Relaxed structures: CdTe

In CdTe, a fraction x of the Cd atoms was replaced by Mg. Every composition used one cell of 8 atoms with 4 of these sites, and the atoms and the lattice relaxed.

CdTe (Fm-3m), relaxed in PBEsol+SOC (our DFT code):
{"group": "Fm-3m", "cell": {"a": 6.002}, "sites": [["Cd", "4a", 0, 0, 0], ["Te", "4b", 0, 0, 0.5]]}

CdTe (Fm-3m), relaxed in TM (VASP):
{"group": "Fm-3m", "cell": {"a": 6.012}, "sites": [["Cd", "4a", 0, 0, 0], ["Te", "4b", 0, 0, 0.5]]}

CdTe (Fm-3m), relaxed in LDA (CP2K):
{"group": "Fm-3m", "cell": {"a": 5.972}, "sites": [["Cd", "4a", 0, 0, 0], ["Te", "4b", 0, 0, 0.5]]}

MgCd3Te4 (Pm-3m), relaxed in r2SCAN (VASP):
{"group": "Pm-3m", "cell": {"a": 6.059}, "sites": [["Cd", "3c", 0, 0.5, 0.5], ["Mg", "1a", 0, 0, 0], ["Te", "1b", 0.5, 0.5, 0.5], ["Te", "3d", 0, 0, 0.5]]}

MgCd3Te4 (Pm-3m), relaxed in PBEsol (VASP):
{"group": "Pm-3m", "cell": {"a": 5.987}, "sites": [["Cd", "3c", 0, 0.5, 0.5], ["Mg", "1a", 0, 0, 0], ["Te", "1b", 0.5, 0.5, 0.5], ["Te", "3d", 0, 0, 0.5]]}

MgCd3Te4 (Pm-3m), relaxed in PBEsol+SOC (our DFT code):
{"group": "Pm-3m", "cell": {"a": 5.987}, "sites": [["Cd", "3c", 0, 0.5, 0.5], ["Mg", "1a", 0, 0, 0], ["Te", "1b", 0.5, 0.5, 0.5], ["Te", "3d", 0, 0, 0.5]]}

MgCd3Te4 (Pm-3m), relaxed in TM (VASP):
{"group": "Pm-3m", "cell": {"a": 5.989}, "sites": [["Cd", "3c", 0, 0.5, 0.5], ["Mg", "1a", 0, 0, 0], ["Te", "1b", 0.5, 0.5, 0.5], ["Te", "3d", 0, 0, 0.5]]}

MgCd3Te4 (Pm-3m), relaxed in LDA (CP2K):
{"group": "Pm-3m", "cell": {"a": 5.964}, "sites": [["Cd", "3c", 0, 0.5, 0.5], ["Mg", "1a", 0, 0, 0], ["Te", "1b", 0.5, 0.5, 0.5], ["Te", "3d", 0, 0, 0.5]]}

MgCdTe2 (P4/mmm), relaxed in PBEsol+SOC (our DFT code):
{"group": "P4/mmm", "cell": {"a": 4.211, "c": 5.984}, "sites": [["Cd", "1d", 0.5, 0.5, 0.5], ["Mg", "1a", 0, 0, 0], ["Te", "1b", 0, 0, 0.5], ["Te", "1c", 0.5, 0.5, 0]]}

MgCdTe2 (P4/mmm), relaxed in TM (VASP):
{"group": "P4/mmm", "cell": {"a": 4.215, "c": 5.964}, "sites": [["Cd", "1d", 0.5, 0.5, 0.5], ["Mg", "1a", 0, 0, 0], ["Te", "1b", 0, 0, 0.5], ["Te", "1c", 0.5, 0.5, 0]]}

MgCdTe2 (P4/mmm), relaxed in SCAN (VASP):
{"group": "P4/mmm", "cell": {"a": 4.247, "c": 6.014}, "sites": [["Cd", "1d", 0.5, 0.5, 0.5], ["Mg", "1a", 0, 0, 0], ["Te", "1b", 0, 0, 0.5], ["Te", "1c", 0.5, 0.5, 0]]}

MgCdTe2 (P4/mmm), relaxed in LDA (CP2K):
{"group": "P4/mmm", "cell": {"a": 4.202, "c": 5.969}, "sites": [["Cd", "1d", 0.5, 0.5, 0.5], ["Mg", "1a", 0, 0, 0], ["Te", "1b", 0, 0, 0.5], ["Te", "1c", 0.5, 0.5, 0]]}

Mg3CdTe4 (Pm-3m), relaxed in PBEsol (VASP):
{"group": "Pm-3m", "cell": {"a": 5.939}, "sites": [["Cd", "1b", 0.5, 0.5, 0.5], ["Mg", "3d", 0, 0, 0.5], ["Te", "1a", 0, 0, 0], ["Te", "3c", 0, 0.5, 0.5]]}

Mg3CdTe4 (Pm-3m), relaxed in PBEsol+SOC (our DFT code):
{"group": "Pm-3m", "cell": {"a": 5.939}, "sites": [["Cd", "1b", 0.5, 0.5, 0.5], ["Mg", "3d", 0, 0, 0.5], ["Te", "1a", 0, 0, 0], ["Te", "3c", 0, 0.5, 0.5]]}

Mg3CdTe4 (Pm-3m), relaxed in TM (VASP):
{"group": "Pm-3m", "cell": {"a": 5.93}, "sites": [["Cd", "1b", 0.5, 0.5, 0.5], ["Mg", "3d", 0, 0, 0.5], ["Te", "1a", 0, 0, 0], ["Te", "3c", 0, 0.5, 0.5]]}

Mg3CdTe4 (Pm-3m), relaxed in LDA (CP2K):
{"group": "Pm-3m", "cell": {"a": 5.936}, "sites": [["Cd", "1b", 0.5, 0.5, 0.5], ["Mg", "3d", 0, 0, 0.5], ["Te", "1a", 0, 0, 0], ["Te", "3c", 0, 0.5, 0.5]]}

MgTe (Fm-3m), relaxed in r2SCAN (VASP):
{"group": "Fm-3m", "cell": {"a": 5.944}, "sites": [["Mg", "4a", 0, 0, 0], ["Te", "4b", 0, 0, 0.5]]}

MgTe (Fm-3m), relaxed in PBEsol+SOC (our DFT code):
{"group": "Fm-3m", "cell": {"a": 5.907}, "sites": [["Mg", "4a", 0, 0, 0], ["Te", "4b", 0, 0, 0.5]]}

MgTe (Fm-3m), relaxed in TM (VASP):
{"group": "Fm-3m", "cell": {"a": 5.893}, "sites": [["Mg", "4a", 0, 0, 0], ["Te", "4b", 0, 0, 0.5]]}

MgTe (Fm-3m), relaxed in SCAN (VASP):
{"group": "Fm-3m", "cell": {"a": 5.937}, "sites": [["Mg", "4a", 0, 0, 0], ["Te", "4b", 0, 0, 0.5]]}

MgTe (Fm-3m), relaxed in LDA (CP2K):
{"group": "Fm-3m", "cell": {"a": 5.916}, "sites": [["Mg", "4a", 0, 0, 0], ["Te", "4b", 0, 0, 0.5]]}
